Mg2CoO3F (Pnma)

The starting structure is that of Mg2BO3F (Pnma), with B replaced by Co.

Method
VASP relaxed the atoms and the lattice in PBE+U, with PBE PAW potentials (O, F, Mg, Co), a 520 eV cutoff, Gaussian smearing of 0.05 eV, U = 3.32 eV on Co d and 2×7×2 k-points along the computed cell's own vectors. r2SCAN was run once at that geometry, with no U, from the same starting spins. The spins are collinear and spin–orbit coupling is left out, so no moment has an orbital part. An atom's moment is the part within a sphere round it, so the atoms' moments needn't add up to the cell's. In a test, such moments on V to Ni lay typically 0.2 to 0.4 μB from measured ordered moments. In a test, a search of spin orders like the one below ended with antiparallel spins for three in four known antiferromagnets, and with parallel ones for seven in eight ferromagnets.

Computing times, on virtual CPUs of a shared Intel Xeon server
Method | k-points | Work | Runs | Total CPU time
PBE+U (VASP) | 2×7×2 | 1 cell of 28 atoms, relaxed | 12 | 18 h
r2SCAN (VASP) | 2×7×2 | 1 cell of 28 atoms, fixed geometry | 1 | 8.3 h
A total includes any relaxation, mostly from another method's geometry, and further runs for band edges, spin states, other properties or references, whose cells and meshes can differ.

The PBE+U formation energy is against the pure elements, each relaxed by the same method but with no U on Co. It includes the fitted corrections of Wang et al. (2021) that the Materials Project uses: −0.687 eV for each O, −0.462 eV for each F and −1.638 eV for each Co. In a test on known compounds, such values lay typically 0.05 eV per atom from measured enthalpies, and over 0.18 in one case of ten. It doesn't show whether the crystal is stable against other compounds.

Structure
The crystal is orthorhombic (Pnma). Its 28-atom cell in extended XYZ format, in Å:
28
Lattice="10.1103 0 0 0 3.1221 0 0 0 10.9135" pbc="T T T"
O 2.402 0.781 8.533
O 7.457 0.781 7.837
O 7.708 2.342 2.381
O 5.185 2.342 1.501
O 9.981 0.781 6.958
O 2.653 2.342 3.076
O 0.13 2.342 3.956
O 4.926 0.781 9.412
O 2.561 0.781 5.417
O 7.549 2.342 5.497
O 7.616 0.781 0.04
O 2.494 2.342 10.874
F 5.099 0.781 4.386
F 0.044 0.781 1.071
F 10.066 2.342 9.843
F 5.011 2.342 6.528
Mg 6.437 0.781 1.757
Mg 8.728 2.342 7.214
Mg 1.382 0.781 3.7
Mg 3.673 2.342 9.157
Mg 3.801 2.342 4.829
Mg 6.309 0.781 6.085
Mg 8.857 2.342 0.628
Mg 1.254 0.781 10.286
Co 8.503 2.342 3.977
Co 3.448 2.342 1.479
Co 6.662 0.781 9.434
Co 1.607 0.781 6.936

Spin moments in μB, in the same order of atoms:
PBE+U: 0.22 −0.22 0.22 −0.31 0.31 −0.22 0.31 −0.31 0.20 0.20 −0.20 −0.20 0.00 0.00 0.00 0.00 −0.01 0.01 0.01 −0.01 0.00 0.00 0.00 0.00 2.97 −2.97 −2.97 2.97
r2SCAN: 0.24 −0.24 0.24 −0.34 0.34 −0.24 0.34 −0.34 0.22 0.22 −0.22 −0.22 0.00 0.00 0.00 0.00 −0.01 0.01 0.01 −0.01 0.00 0.00 0.00 0.00 2.92 −2.92 −2.92 2.92

Results
Property | Method and value
Net spin moment of the 28-atom cell | PBE+U gives 0.00 μB, r2SCAN gives 0.00 μB
Formation energy | PBE+U gives −2.498 eV/atom
Volume | PBE+U gives 12.30 Å³ per atom

In PBE+U the state given has antiparallel spins that cancel, and a gap at the computed k-points. Its spins started with sizes of 0.6 μB on Co. The crystal was first relaxed from a start with parallel spins, and two other patterns of signs were then tried at that geometry. The lower lay 27 meV per atom of Co below the first state, so it was relaxed in its turn and is the one given. The first had parallel spins, with a net moment of 16.00 μB for this cell. An order that wasn't tried may lie lower. The relaxation kept the symmetry of the atoms and their starting spins. Any distortions of under 0.02 Å were then averaged out.